Relaxed structures: CoNi3Si8

Hydrostatic pressure was applied to CoNi3Si8. The atoms and the lattice relaxed at each pressure.

CoNi3Si8 (Pmmm), relaxed in LDA (CP2K):
{"group": "Pmmm", "cell": {"a": 3.758, "b": 5.29, "c": 7.517}, "sites": [["Co", "1f", 0.5, 0.5, 0], ["Ni", "1h", 0.5, 0.5, 0.5], ["Ni", "2q", 0, 0, 0.2521], ["Si", "2m", 0, 0.2525, 0], ["Si", "2n", 0, 0.2511, 0.5], ["Si", "4v", 0.5, 0.2515, 0.2468]]}

CoNi3Si8 (Pmmm), at 5 GPa, relaxed in PBEsol (VASP):
{"group": "Pmmm", "cell": {"a": 3.76, "b": 5.28, "c": 7.519}, "sites": [["Co", "1f", 0.5, 0.5, 0], ["Ni", "1h", 0.5, 0.5, 0.5], ["Ni", "2q", 0, 0, 0.2518], ["Si", "2m", 0, 0.2526, 0], ["Si", "2n", 0, 0.2511, 0.5], ["Si", "4v", 0.5, 0.2516, 0.2468]]}

CoNi3Si8 (Pmmm), at 5 GPa, relaxed in LDA (CP2K):
{"group": "Pmmm", "cell": {"a": 3.727, "b": 5.235, "c": 7.455}, "sites": [["Co", "1f", 0.5, 0.5, 0], ["Ni", "1h", 0.5, 0.5, 0.5], ["Ni", "2q", 0, 0, 0.2521], ["Si", "2m", 0, 0.2523, 0], ["Si", "2n", 0, 0.2511, 0.5], ["Si", "4v", 0.5, 0.2515, 0.2469]]}

CoNi3Si8 (Pmmm), at 10 GPa, relaxed in PBEsol (VASP):
{"group": "Pmmm", "cell": {"a": 3.731, "b": 5.232, "c": 7.462}, "sites": [["Co", "1f", 0.5, 0.5, 0], ["Ni", "1h", 0.5, 0.5, 0.5], ["Ni", "2q", 0, 0, 0.2519], ["Si", "2m", 0, 0.2523, 0], ["Si", "2n", 0, 0.2511, 0.5], ["Si", "4v", 0.5, 0.2516, 0.2469]]}

CoNi3Si8 (Pmmm), at 10 GPa, relaxed in LDA (CP2K):
{"group": "Pmmm", "cell": {"a": 3.7, "b": 5.192, "c": 7.395}, "sites": [["Co", "1f", 0.5, 0.5, 0], ["Ni", "1h", 0.5, 0.5, 0.5], ["Ni", "2q", 0, 0, 0.2521], ["Si", "2m", 0, 0.2523, 0], ["Si", "2n", 0, 0.2513, 0.5], ["Si", "4v", 0.5, 0.2513, 0.247]]}

CoNi3Si8 (Pmmm), at 15 GPa, relaxed in PBEsol (VASP):
{"group": "Pmmm", "cell": {"a": 3.702, "b": 5.195, "c": 7.408}, "sites": [["Co", "1f", 0.5, 0.5, 0], ["Ni", "1h", 0.5, 0.5, 0.5], ["Ni", "2q", 0, 0, 0.2519], ["Si", "2m", 0, 0.2521, 0], ["Si", "2n", 0, 0.2511, 0.5], ["Si", "4v", 0.5, 0.2516, 0.247]]}

CoNi3Si8 (Pmmm), at 15 GPa, relaxed in LDA (CP2K):
{"group": "Pmmm", "cell": {"a": 3.673, "b": 5.157, "c": 7.343}, "sites": [["Co", "1f", 0.5, 0.5, 0], ["Ni", "1h", 0.5, 0.5, 0.5], ["Ni", "2q", 0, 0, 0.2521], ["Si", "2m", 0, 0.2523, 0], ["Si", "2n", 0, 0.2513, 0.5], ["Si", "4v", 0.5, 0.2513, 0.247]]}
